Relaxed structures: SbAs5S3Se6

A uniaxial stress strained SbAs5S3Se6 along [100]. Positive strain is tensile. Indices refer to the conventional cell of the ordered crystal (Cm). On the hexagonal axes of the simpler crystal in which As and Sb aren't told apart, [100] is of the type <10-10>. The atoms and the rest of the lattice relaxed, so that the only stress is the imposed one.

SbAs5S3Se6 (Cm), relaxed in r2SCAN+D3(BJ) (VASP):
{"group": "Cm", "cell": {"a": 6.659, "b": 11.227, "c": 9.674, "beta": 103.07}, "sites": [["As", "2a", 0.23, 0.5, 0.1994], ["As", "4b", 0.1866, 0.174, 0.175], ["As", "4b", 0.4313, 0.1583, 0.8085], ["S", "2a", 0.3302, 0, 0.9812], ["S", "4b", 0.3575, 0.3287, 0.0164], ["Sb", "2a", 0.4593, 0.5, 0.8347], ["Se", "2a", 0.0258, 0.5, 0.6528], ["Se", "2a", 0.0951, 0, 0.3346], ["Se", "4b", 0.0809, 0.1769, 0.6585], ["Se", "4b", 0.1235, 0.3343, 0.3401]]}

SbAs5S3Se6 (Cm), -3% uniaxial strain along [100], relaxed in r2SCAN+D3(BJ) (VASP):
{"group": "Cm", "cell": {"a": 6.335, "b": 11.413, "c": 9.673, "beta": 101.49}, "sites": [["As", "2a", 0.445, 0.5, 0.8199], ["As", "4b", 0.2292, 0.1703, 0.1907], ["As", "4b", 0.4332, 0.1608, 0.8192], ["S", "2a", 0.3271, 0, 0.9801], ["S", "4b", 0.3347, 0.3344, 0.9998], ["Sb", "2a", 0.2272, 0.5, 0.1577], ["Se", "2a", 0.0539, 0.5, 0.6647], ["Se", "2a", 0.1339, 0, 0.3388], ["Se", "4b", 0.0571, 0.1634, 0.6661], ["Se", "4b", 0.1023, 0.3169, 0.3436]]}

SbAs5S3Se6 (Cm), -3% uniaxial strain along [100], relaxed in rev-vdW-DF2 (VASP):
{"group": "Cm", "cell": {"a": 6.375, "b": 11.475, "c": 9.515, "beta": 101.63}, "sites": [["As", "2a", 0.44, 0.5, 0.8175], ["As", "4b", 0.2268, 0.1676, 0.1848], ["As", "4b", 0.4387, 0.1651, 0.8188], ["S", "2a", 0.3272, 0, 0.9915], ["S", "4b", 0.3345, 0.3301, 0.9966], ["Sb", "2a", 0.2249, 0.5, 0.1718], ["Se", "2a", 0.056, 0.5, 0.6574], ["Se", "2a", 0.1351, 0, 0.3478], ["Se", "4b", 0.055, 0.1653, 0.6594], ["Se", "4b", 0.1034, 0.3213, 0.3474]]}

SbAs5S3Se6 (Cm), -1.5% uniaxial strain along [100], relaxed in r2SCAN+D3(BJ) (VASP):
{"group": "Cm", "cell": {"a": 6.433, "b": 11.339, "c": 9.639, "beta": 102.41}, "sites": [["As", "2a", 0.4416, 0.5, 0.8192], ["As", "4b", 0.229, 0.1683, 0.19], ["As", "4b", 0.437, 0.1638, 0.8206], ["S", "2a", 0.3317, 0, 0.9871], ["S", "4b", 0.3317, 0.3335, 0.9962], ["Sb", "2a", 0.2232, 0.5, 0.1574], ["Se", "2a", 0.0558, 0.5, 0.6658], ["Se", "2a", 0.1389, 0, 0.3409], ["Se", "4b", 0.0555, 0.1646, 0.666], ["Se", "4b", 0.1012, 0.3184, 0.3421]]}

SbAs5S3Se6 (Cm), -1.5% uniaxial strain along [100], relaxed in rev-vdW-DF2 (VASP):
{"group": "Cm", "cell": {"a": 6.473, "b": 11.425, "c": 9.496, "beta": 102.53}, "sites": [["As", "2a", 0.2273, 0.5, 0.1818], ["As", "4b", 0.2276, 0.1658, 0.1817], ["As", "4b", 0.4391, 0.1671, 0.8151], ["S", "2a", 0.3388, 0, 0.0066], ["S", "4b", 0.3329, 0.3305, 0.0043], ["Sb", "2a", 0.4421, 0.5, 0.828], ["Se", "2a", 0.0292, 0.5, 0.6521], ["Se", "2a", 0.1113, 0, 0.3424], ["Se", "4b", 0.0627, 0.1786, 0.6524], ["Se", "4b", 0.1134, 0.3345, 0.341]]}

SbAs5S3Se6 (Cm), +1.5% uniaxial strain along [100], relaxed in r2SCAN+D3(BJ) (VASP):
{"group": "Cm", "cell": {"a": 6.628, "b": 11.236, "c": 9.67, "beta": 102.93}, "sites": [["As", "2a", 0.4366, 0.5, 0.8013], ["As", "4b", 0.235, 0.1586, 0.1912], ["As", "4b", 0.4777, 0.1738, 0.8251], ["S", "2a", 0.336, 0, 0.0176], ["S", "4b", 0.3105, 0.3287, 0.9839], ["Sb", "2a", 0.2084, 0.5, 0.1648], ["Se", "2a", 0.0707, 0.5, 0.6654], ["Se", "2a", 0.1402, 0, 0.3471], ["Se", "4b", 0.0443, 0.1659, 0.6603], ["Se", "4b", 0.0866, 0.3233, 0.3414]]}

SbAs5S3Se6 (Cm), +1.5% uniaxial strain along [100], relaxed in rev-vdW-DF2 (VASP):
{"group": "Cm", "cell": {"a": 6.67, "b": 11.347, "c": 9.451, "beta": 104.06}, "sites": [["As", "2a", 0.2287, 0.5, 0.1826], ["As", "4b", 0.2247, 0.1671, 0.1819], ["As", "4b", 0.4371, 0.1661, 0.8142], ["S", "2a", 0.3356, 0, 0.0033], ["S", "4b", 0.3363, 0.3308, 0.0061], ["Sb", "2a", 0.4435, 0.5, 0.8282], ["Se", "2a", 0.0253, 0.5, 0.6516], ["Se", "2a", 0.1109, 0, 0.3424], ["Se", "4b", 0.0636, 0.1785, 0.6519], ["Se", "4b", 0.1163, 0.3346, 0.3418]]}

SbAs5S3Se6 (Cm), +3% uniaxial strain along [100], relaxed in r2SCAN+D3(BJ) (VASP):
{"group": "Cm", "cell": {"a": 6.726, "b": 11.206, "c": 9.675, "beta": 103.45}, "sites": [["As", "2a", 0.23, 0.5, 0.2004], ["As", "4b", 0.183, 0.1739, 0.1752], ["As", "4b", 0.4301, 0.1578, 0.8083], ["S", "2a", 0.3294, 0, 0.9797], ["S", "4b", 0.3596, 0.3288, 0.0165], ["Sb", "2a", 0.4606, 0.5, 0.8336], ["Se", "2a", 0.0246, 0.5, 0.6532], ["Se", "2a", 0.0938, 0, 0.3349], ["Se", "4b", 0.0822, 0.1772, 0.6583], ["Se", "4b", 0.1259, 0.3347, 0.3409]]}

SbAs5S3Se6 (Cm), +3% uniaxial strain along [100], relaxed in rev-vdW-DF2 (VASP):
{"group": "Cm", "cell": {"a": 6.769, "b": 11.314, "c": 9.43, "beta": 104.66}, "sites": [["As", "2a", 0.2282, 0.5, 0.1854], ["As", "4b", 0.2161, 0.1685, 0.1814], ["As", "4b", 0.4341, 0.1645, 0.8132], ["S", "2a", 0.3338, 0, 0.9989], ["S", "4b", 0.3432, 0.3306, 0.0084], ["Sb", "2a", 0.4453, 0.5, 0.8279], ["Se", "2a", 0.0243, 0.5, 0.6509], ["Se", "2a", 0.1087, 0, 0.3427], ["Se", "4b", 0.0671, 0.1787, 0.6514], ["Se", "4b", 0.1195, 0.3349, 0.3427]]}

SbAs5S3Se6 (Cm), +3% uniaxial strain along [100], other dimensions held, relaxed in r2SCAN+D3(BJ) (VASP):
{"group": "Cm", "cell": {"a": 6.727, "b": 11.286, "c": 9.647, "beta": 103.43}, "sites": [["As", "2a", 0.2311, 0.5, 0.2009], ["As", "4b", 0.1828, 0.1745, 0.1751], ["As", "4b", 0.429, 0.1571, 0.8089], ["S", "2a", 0.3297, 0, 0.979], ["S", "4b", 0.3598, 0.3285, 0.0165], ["Sb", "2a", 0.4595, 0.5, 0.8321], ["Se", "2a", 0.0248, 0.5, 0.6533], ["Se", "2a", 0.0946, 0, 0.3349], ["Se", "4b", 0.0815, 0.1768, 0.6583], ["Se", "4b", 0.127, 0.3349, 0.3411]]}

SbAs5S3Se6 (Cm), +3% uniaxial strain along [100], other dimensions held, relaxed in rev-vdW-DF2 (VASP):
{"group": "Cm", "cell": {"a": 6.769, "b": 11.383, "c": 9.49, "beta": 103.71}, "sites": [["As", "2a", 0.2262, 0.5, 0.1862], ["As", "4b", 0.21, 0.1692, 0.1791], ["As", "4b", 0.4364, 0.1637, 0.8137], ["S", "2a", 0.3311, 0, 0.9974], ["S", "4b", 0.3458, 0.3306, 0.0092], ["Sb", "2a", 0.4498, 0.5, 0.8303], ["Se", "2a", 0.0279, 0.5, 0.6529], ["Se", "2a", 0.1019, 0, 0.3394], ["Se", "4b", 0.0747, 0.1793, 0.655], ["Se", "4b", 0.1146, 0.3349, 0.3398]]}
